Relaxed structures: Ti3FeS6

One point defect at a time was put into Ti3FeS6: Ti vacancy (site 2 of 2); Fe vacancy; Fe interstitial. The perfect cell has 40 atoms. Its lattice was held, and the atoms relaxed.

Ti3FeS6 (P-31c), spin-polarized, relaxed in r2SCAN:
{"group": "P-31c", "cell": {"a": 6.01, "c": 11.491}, "sites": [["Fe", "2b", 0, 0, 0], ["S", "12i", 0.0039, 0.3382, 0.6234], ["Ti", "2d", "1/3", "2/3", 0.75], ["Ti", "4f", "1/3", "2/3", 0.5015]]}

Ti3FeS6 (P-31c), spin-polarized, relaxed in PBEsol:
{"group": "P-31c", "cell": {"a": 5.75, "c": 11.365}, "sites": [["Fe", "2b", 0, 0, 0], ["S", "12i", 0.0033, 0.3247, 0.1251], ["Ti", "2d", "1/3", "2/3", 0.75], ["Ti", "4f", "1/3", "2/3", 0.0004]]}

A neutral Ti vacancy (site 2 of 2) in Ti3FeS6 (P-31c), 40-atom cell, spin-polarized, relaxed in r2SCAN:
39
Lattice="6.0096 0 0 -3.0048 5.2044 0 0 0 22.9815" pbc="T T T"
Ti 3.005 1.735 0.038
Ti 0 3.47 0.017
Fe 0 0 0.066
S -0.99 1.792 1.44
S 1.948 3.451 1.44
S -0.958 5.166 1.44
Ti 0 3.47 3.148
S 0.978 1.713 4.29
S -2.01 3.501 4.29
S 1.033 5.195 4.29
Ti 3.005 1.735 5.548
Fe 0 0 5.782
S 2.009 0.1 7.082
S 4.919 1.69 7.082
S 2.086 3.415 7.082
Ti 3.005 1.735 8.403
S 3.97 0.036 10.081
S 1.051 1.748 10.081
S 3.993 3.42 10.081
Fe 0 0 11.463
Ti 3.005 1.735 11.508
Ti 0 3.47 11.475
S -0.99 1.764 12.915
S 1.972 3.465 12.915
S -0.982 5.179 12.915
Ti 0 3.47 14.381
S 0.993 1.759 15.833
S -1.978 3.465 15.833
S 0.985 5.185 15.833
Ti 0 3.47 17.236
Fe 0 0 17.253
Ti 3.005 1.735 17.267
S 2.02 0.02 18.671
S 4.982 1.74 18.671
S 2.012 3.445 18.671
Ti 3.005 1.735 20.123
S 3.989 0.025 21.588
S 1.032 1.738 21.588
S 3.994 3.442 21.588

A neutral Ti vacancy (site 2 of 2) in Ti3FeS6 (P-31c), 40-atom cell, spin-polarized, relaxed in PBEsol:
39
Lattice="5.7501 0 0 -2.875 4.9797 0 0 0 22.7306" pbc="T T T"
Ti 0 3.32 0.042
Fe 0 0 0.069
Ti 2.875 1.66 0.057
S 1.855 0.003 1.46
S 4.82 1.605 1.46
S 1.95 3.372 1.46
Ti 0 3.32 3.095
S 0.87 1.591 4.321
S -1.933 3.431 4.321
S 1.062 4.938 4.321
Ti 2.875 1.66 5.55
Fe 0 0 5.707
S 1.857 0.009 7.002
S 4.814 1.604 7.002
S 1.954 3.367 7.002
Ti 2.875 1.66 8.316
S 3.91 0.002 9.918
S 0.922 1.593 9.918
S 3.793 3.385 9.918
Fe 0 0 11.317
Ti 2.875 1.66 11.329
Ti 0 3.32 11.312
S 1.841 0.01 12.732
S 4.821 1.59 12.732
S 1.963 3.38 12.732
Ti 0 3.32 14.217
S 3.865 0.014 15.606
S 0.955 1.626 15.606
S 3.806 3.34 15.606
Ti 0 3.32 17.044
Fe 0 0 17.055
Ti 2.875 1.66 17.068
S -0.93 1.64 18.504
S 1.92 3.354 18.504
S -0.99 4.965 18.504
Ti 2.875 1.66 19.895
S 0.908 1.597 21.375
S -1.946 3.395 21.375
S 1.038 4.967 21.375

A neutral Fe vacancy in Ti3FeS6 (P-31c), 40-atom cell, spin-polarized, relaxed in r2SCAN:
{"group": "P-3", "cell": {"a": 6.01, "c": 22.982}, "sites": [["Fe", "1b", 0, 0, 0.5], ["Fe", "2c", 0, 0, 0.2498], ["S", "6g", 0.0036, 0.3379, 0.5616], ["S", "6g", 0.0041, 0.6662, 0.6876], ["S", "6g", 0.0055, 0.6648, 0.1893], ["S", "6g", 0.0077, 0.3503, 0.062], ["Ti", "2d", "1/3", "2/3", 0.1204], ["Ti", "2d", "1/3", "2/3", 0.2508], ["Ti", "2d", "1/3", "2/3", 0.5006], ["Ti", "2d", "1/3", "2/3", 0.6246], ["Ti", "2d", "1/3", "2/3", 0.7494], ["Ti", "2d", "1/3", "2/3", 0.996]]}

A neutral Fe vacancy in Ti3FeS6 (P-31c), 40-atom cell, spin-polarized, relaxed in PBEsol:
{"group": "P-3", "cell": {"a": 5.75, "c": 22.731}, "sites": [["Fe", "1b", 0, 0, 0.5], ["Fe", "2c", 0, 0, 0.2509], ["S", "6g", 0.0006, 0.3333, 0.0635], ["S", "6g", 0.003, 0.3204, 0.8111], ["S", "6g", 0.0034, 0.322, 0.3123], ["S", "6g", 0.0036, 0.6751, 0.4366], ["Ti", "2d", "1/3", "2/3", 0.1218], ["Ti", "2d", "1/3", "2/3", 0.2503], ["Ti", "2d", "1/3", "2/3", 0.5003], ["Ti", "2d", "1/3", "2/3", 0.6241], ["Ti", "2d", "1/3", "2/3", 0.7502], ["Ti", "2d", "1/3", "2/3", 0.9988]]}

A neutral Fe interstitial in Ti3FeS6 (P-31c), 40-atom cell, spin-polarized, relaxed in r2SCAN:
{"group": "P312", "cell": {"a": 6.01, "c": 22.982}, "sites": [["Fe", "1e", "2/3", "1/3", 0], ["Fe", "2g", 0, 0, 0.1265], ["Fe", "2g", 0, 0, 0.3751], ["S", "6l", 0.0007, 0.3319, 0.9372], ["S", "6l", 0.0038, 0.3376, 0.4369], ["S", "6l", 0.3365, 0.0011, 0.1874], ["S", "6l", 0.3379, 0.0038, 0.6864], ["Ti", "1c", "1/3", "2/3", 0], ["Ti", "1d", "1/3", "2/3", 0.5], ["Ti", "2h", "1/3", "2/3", 0.1248], ["Ti", "2h", "1/3", "2/3", 0.3761], ["Ti", "2i", "2/3", "1/3", 0.1293], ["Ti", "2i", "2/3", "1/3", 0.2506], ["Ti", "2i", "2/3", "1/3", 0.3747]]}

A neutral Fe interstitial in Ti3FeS6 (P-31c), 40-atom cell, spin-polarized, relaxed in PBEsol:
{"group": "P312", "cell": {"a": 5.75, "c": 22.731}, "sites": [["Fe", "1e", "2/3", "1/3", 0], ["Fe", "2g", 0, 0, 0.1258], ["Fe", "2g", 0, 0, 0.3754], ["S", "6l", 0.0037, 0.3245, 0.6871], ["S", "6l", 0.005, 0.3265, 0.1885], ["S", "6l", 0.3245, 0.0049, 0.938], ["S", "6l", 0.3246, 0.0035, 0.4378], ["Ti", "1c", "1/3", "2/3", 0], ["Ti", "1d", "1/3", "2/3", 0.5], ["Ti", "2h", "1/3", "2/3", 0.1269], ["Ti", "2h", "1/3", "2/3", 0.3752], ["Ti", "2i", "2/3", "1/3", 0.127], ["Ti", "2i", "2/3", "1/3", 0.2512], ["Ti", "2i", "2/3", "1/3", 0.3755]]}
